Relaxed structures: RbAsF4

In RbAsF4, every F atom was replaced by H, Cl or Br. Each began in the structure of RbAsF4, and the atoms and the lattice relaxed within its symmetry.

RbAsF4 (C2), relaxed in r2SCAN (VASP):
{"group": "C2", "cell": {"a": 8.158, "b": 4.643, "c": 6.562, "beta": 117.45}, "sites": [["As", "2a", 0, 0.5252, 0], ["F", "4c", 0.1036, 0.4793, 0.328], ["F", "4c", 0.1641, 0.2632, 0.0187], ["Rb", "2b", 0, 0.9843, 0.5]]}

RbAsH4 (C2), relaxed in r2SCAN (VASP):
{"group": "C2", "cell": {"a": 7.833, "b": 4.751, "c": 6.118, "beta": 111.4}, "sites": [["As", "2b", 0, 0.5324, 0.5], ["H", "4c", 0.108, 0.4794, 0.8169], ["H", "4c", 0.1403, 0.3196, 0.4861], ["Rb", "2a", 0, 0.9786, 0]]}

RbAsBr4 (C2), relaxed in r2SCAN (VASP):
{"group": "C2", "cell": {"a": 11.082, "b": 5.518, "c": 8.245, "beta": 113.9}, "sites": [["As", "2a", 0, 0.4854, 0], ["Br", "4c", 0.126, 0.5412, 0.3469], ["Br", "4c", 0.1512, 0.191, 0.9825], ["Rb", "2b", 0, 0.0446, 0.5]]}
